Relaxed structures: La5As4S

In La5As4S, one As atom in 12 (site 1 of 2) was replaced by Al or Bi. All runs used one cell of 30 atoms, in which the atoms and the lattice relaxed.

La5As4S (Fmmm), relaxed in r2SCAN (our DFT code):
{"group": "Fmmm", "cell": {"a": 6.142, "b": 6.144, "c": 30.699}, "sites": [["As", "8i", 0, 0, 0.0978], ["As", "8i", 0, 0, 0.3009], ["La", "4a", 0, 0, 0], ["La", "8i", 0, 0, 0.2001], ["La", "8i", 0, 0, 0.4001], ["S", "4b", 0, 0, 0.5]]}

La5As4S (Fmmm), relaxed in PBEsol (our DFT code):
{"group": "Fmmm", "cell": {"a": 6.054, "b": 6.056, "c": 30.265}, "sites": [["As", "8i", 0, 0, 0.098], ["As", "8i", 0, 0, 0.3009], ["La", "4a", 0, 0, 0], ["La", "8i", 0, 0, 0.2001], ["La", "8i", 0, 0, 0.4005], ["S", "4b", 0, 0, 0.5]]}

La5As4S (Fmmm), relaxed in GAM (VASP):
{"group": "Fmmm", "cell": {"a": 6.224, "b": 6.225, "c": 31.082}, "sites": [["As", "8i", 0, 0, 0.0975], ["As", "8i", 0, 0, 0.301], ["La", "4a", 0, 0, 0], ["La", "8i", 0, 0, 0.2001], ["La", "8i", 0, 0, 0.4007], ["S", "4b", 0, 0, 0.5]]}

La5As4S (Fmmm), relaxed in HSE06 (our DFT code):
{"group": "Fmmm", "cell": {"a": 6.12, "b": 6.123, "c": 30.593}, "sites": [["As", "8i", 0, 0, 0.0978], ["As", "8i", 0, 0, 0.3009], ["La", "4a", 0, 0, 0], ["La", "8i", 0, 0, 0.2002], ["La", "8i", 0, 0, 0.4001], ["S", "4b", 0, 0, 0.5]]}

Al substituting for As (site 1 of 2) in La5As4S (Fmmm), 1 in 12, relaxed in r2SCAN (our DFT code):
30
Lattice="4.3514 4.3514 0 4.3595 -8.7108 0 2.1757 2.1757 -15.3898" pbc="T T T"
La 6.543 -2.191 -15.371
La 6.52 2.183 -15.371
As 6.531 -2.18 -12.382
Al 2.176 2.176 -12.389
As 6.531 2.172 -12.382
La 4.351 4.351 -12.352
La 4.401 -0.05 -12.323
La 8.661 0.042 -12.323
As 4.35 -4.35 -9.247
La 6.541 -2.189 -9.238
As 4.361 -0.01 -9.247
La 6.522 2.181 -9.238
As 4.351 4.351 -9.241
La 2.176 2.176 -9.147
La 4.352 -4.352 -6.16
La 4.359 -0.007 -6.16
La 4.351 4.351 -6.156
As 6.532 -2.181 -6.121
As 2.176 2.176 -6.113
As 6.53 2.173 -6.121
La 2.18 -2.18 -3.072
La 6.531 -2.179 -3.072
La 2.176 2.176 -3.063
As 4.358 -4.358 -2.999
As 4.353 -0.001 -2.999
As 4.351 4.351 -3.031
S 2.2 -2.2 -0.023
S 6.511 -2.16 -0.023
S 2.176 2.176 -0.046
La 4.351 4.351 -0.046

Al substituting for As (site 1 of 2) in La5As4S (Fmmm), 1 in 12, relaxed in PBEsol (our DFT code):
30
Lattice="4.2859 4.2859 0 4.2934 -8.5793 0 2.143 2.143 -15.1556" pbc="T T T"
La 6.443 -2.157 -15.144
La 6.422 2.149 -15.144
As 6.442 -2.156 -12.181
La 4.348 -0.062 -12.152
La 8.518 0.054 -12.152
Al 2.143 2.143 -12.172
As 6.423 2.149 -12.181
La 4.286 4.286 -12.173
As 4.288 -4.288 -9.118
La 6.441 -2.155 -9.096
As 4.291 -0.005 -9.118
La 6.425 2.147 -9.096
As 4.286 4.286 -9.115
La 2.143 2.143 -8.991
La 4.286 -4.286 -6.063
La 4.294 -0.008 -6.063
La 4.286 4.286 -6.059
As 6.435 -2.149 -6.032
As 2.143 2.143 -6.02
As 6.431 2.141 -6.032
As 4.292 -4.292 -2.966
La 2.148 -2.148 -3.012
La 6.431 -2.145 -3.012
As 4.287 -0.001 -2.966
La 2.143 2.143 -3.001
As 4.286 4.286 -2.993
La 4.286 4.286 -0.063
S 2.158 -2.158 -0.016
S 6.421 -2.135 -0.016
S 2.143 2.143 -0.03

Al substituting for As (site 1 of 2) in La5As4S (Fmmm), 1 in 12, relaxed in GAM (VASP):
30
Lattice="4.4031 4.4031 0 4.4063 -8.8094 0 2.2015 2.2015 -15.5661" pbc="T T T"
La 2.202 2.202 -15.56
La 6.631 -2.228 -15.532
La 6.581 2.225 -15.532
As 6.595 -2.192 -12.534
La 4.418 -0.015 -12.488
La 8.794 0.012 -12.488
Al 2.202 2.202 -12.503
As 6.617 2.189 -12.534
La 4.403 4.403 -12.509
As 4.397 -4.397 -9.359
La 6.62 -2.217 -9.367
As 4.413 -0.01 -9.359
La 6.592 2.214 -9.367
La 2.202 2.202 -9.298
As 4.403 4.403 -9.344
La 4.401 -4.401 -6.241
As 6.607 -2.204 -6.187
La 4.408 -0.005 -6.241
As 2.202 2.202 -6.181
As 6.605 2.201 -6.187
La 4.403 4.403 -6.232
La 2.204 -2.204 -3.09
La 6.605 -2.202 -3.09
La 2.202 2.202 -3.09
As 4.407 -4.407 -3.025
As 4.402 0.001 -3.025
As 4.403 4.403 -3.037
S 2.225 -2.225 -0.022
S 6.584 -2.181 -0.022
S 2.202 2.202 -0.047

Al substituting for As (site 1 of 2) in La5As4S (Fmmm), 1 in 12, relaxed in HSE06 (our DFT code):
30
Lattice="4.3362 4.3362 0 4.3425 -8.6787 0 2.1681 2.1681 -15.3307" pbc="T T T"
La 6.518 -2.182 -15.308
La 6.497 2.176 -15.308
As 6.509 -2.173 -12.332
La 4.388 -0.051 -12.278
La 8.627 0.045 -12.278
Al 2.168 2.168 -12.332
As 6.506 2.166 -12.332
La 4.336 4.336 -12.312
As 4.334 -4.334 -9.214
La 6.517 -2.181 -9.203
As 4.345 -0.009 -9.214
La 6.498 2.175 -9.203
As 4.336 4.336 -9.207
La 2.168 2.168 -9.107
La 4.336 -4.336 -6.139
As 6.508 -2.172 -6.098
La 4.343 -0.007 -6.139
As 2.168 2.168 -6.09
As 6.507 2.166 -6.098
La 4.336 4.336 -6.135
La 2.172 -2.172 -3.063
La 6.507 -2.171 -3.063
La 2.168 2.168 -3.05
As 4.342 -4.342 -2.987
As 4.337 -0.001 -2.987
As 4.336 4.336 -3.018
S 2.194 -2.194 -0.025
S 6.485 -2.149 -0.025
S 2.168 2.168 -0.047
La 4.336 4.336 -0.041

Bi substituting for As (site 1 of 2) in La5As4S (Fmmm), 1 in 12, relaxed in r2SCAN (our DFT code):
30
Lattice="4.3715 4.3715 0 4.3649 -8.7364 0 2.1858 2.1858 -15.4296" pbc="T T T"
As 6.569 -2.197 -12.415
Bi 2.186 2.186 -12.396
As 6.539 2.204 -12.415
La 4.446 -0.075 -12.339
La 8.661 0.082 -12.339
La 4.372 4.372 -12.332
As 4.361 -4.361 -9.273
As 4.375 -0.004 -9.273
As 4.372 4.372 -9.268
La 6.556 -2.184 -9.239
La 6.552 2.191 -9.239
La 2.186 2.186 -9.133
La 4.361 -4.361 -6.166
La 4.375 -0.003 -6.166
La 4.372 4.372 -6.172
As 6.553 -2.181 -6.142
As 2.186 2.186 -6.109
As 6.555 2.188 -6.142
La 2.189 -2.189 -3.091
La 6.547 -2.176 -3.091
La 2.186 2.186 -3.084
As 4.372 4.372 -3.074
As 4.367 -4.367 -3.018
As 4.369 0.002 -3.018
La 4.372 4.372 -0.133
La 4.373 -4.373 -0.012
S 2.191 -2.191 -0.018
S 6.546 -2.174 -0.018
La 4.363 0.008 -0.012
S 2.186 2.186 -0.029

Bi substituting for As (site 1 of 2) in La5As4S (Fmmm), 1 in 12, relaxed in PBEsol (our DFT code):
30
Lattice="4.3079 4.3079 0 4.3024 -8.6104 0 2.154 2.154 -15.2088" pbc="T T T"
As 6.479 -2.171 -12.228
La 4.384 -0.076 -12.177
La 8.534 0.082 -12.177
Bi 2.154 2.154 -12.206
As 6.439 2.177 -12.228
La 4.308 4.308 -12.175
As 4.3 -4.3 -9.143
La 6.461 -2.153 -9.111
As 4.311 -0.003 -9.143
La 6.457 2.159 -9.111
As 4.308 4.308 -9.143
La 2.154 2.154 -9
La 4.299 -4.299 -6.078
As 6.458 -2.15 -6.055
La 4.311 -0.003 -6.078
As 6.46 2.156 -6.055
La 4.308 4.308 -6.086
As 2.154 2.154 -6.015
As 4.304 -4.304 -2.982
La 2.157 -2.157 -3.033
La 6.454 -2.146 -3.033
As 4.306 0.002 -2.982
La 2.154 2.154 -3.023
As 4.308 4.308 -3.04
La 4.308 4.308 -0.128
La 4.31 -4.31 -0.01
S 2.158 -2.158 -0.016
S 6.452 -2.145 -0.016
La 4.301 0.007 -0.01
S 2.154 2.154 -0.022

Bi substituting for As (site 1 of 2) in La5As4S (Fmmm), 1 in 12, relaxed in GAM (VASP):
30
Lattice="4.4338 4.4338 0 4.4227 -8.8565 0 2.2169 2.2169 -15.6278" pbc="T T T"
As 6.66 -2.227 -12.582
As 6.63 2.238 -12.582
La 4.52 -0.086 -12.518
La 8.77 0.097 -12.518
Bi 2.217 2.217 -12.548
La 4.434 4.434 -12.509
As 4.419 -4.419 -9.394
La 6.649 -2.215 -9.362
As 4.438 -0.004 -9.394
La 6.641 2.226 -9.362
As 4.434 4.434 -9.381
La 2.217 2.217 -9.232
La 4.418 -4.418 -6.246
As 6.644 -2.21 -6.217
La 4.438 -0.004 -6.246
As 2.217 2.217 -6.179
As 6.646 2.221 -6.217
La 4.434 4.434 -6.248
As 4.427 -4.427 -3.052
La 2.221 -2.221 -3.113
La 6.635 -2.201 -3.113
As 4.43 0.004 -3.052
La 2.217 2.217 -3.109
As 4.434 4.434 -3.108
La 4.434 4.434 -0.149
La 4.436 -4.436 -0.012
S 2.223 -2.223 -0.022
S 6.633 -2.199 -0.022
La 4.421 0.013 -0.012
S 2.217 2.217 -0.036

Bi substituting for As (site 1 of 2) in La5As4S (Fmmm), 1 in 12, relaxed in HSE06 (our DFT code):
30
Lattice="4.3549 4.3549 0 4.3497 -8.7047 0 2.1775 2.1775 -15.3757" pbc="T T T"
As 6.545 -2.19 -12.369
Bi 2.177 2.177 -12.352
As 6.514 2.196 -12.369
La 4.429 -0.074 -12.293
La 8.63 0.08 -12.293
La 4.355 4.355 -12.287
As 4.346 -4.346 -9.241
La 6.531 -2.176 -9.204
As 4.359 -0.004 -9.241
La 6.528 2.182 -9.204
As 4.355 4.355 -9.238
La 2.177 2.177 -9.102
La 4.355 4.355 -6.153
La 4.346 -4.346 -6.147
As 6.529 -2.174 -6.12
La 4.359 -0.004 -6.147
As 2.177 2.177 -6.087
As 6.531 2.179 -6.12
La 2.181 -2.181 -3.082
La 6.524 -2.169 -3.082
La 2.177 2.177 -3.074
As 4.355 4.355 -3.065
As 4.351 -4.351 -3.008
As 4.353 0.002 -3.008
La 4.355 4.355 -0.131
La 4.357 -4.357 -0.012
S 2.183 -2.183 -0.018
S 6.522 -2.167 -0.018
La 4.347 0.008 -0.012
S 2.177 2.177 -0.029
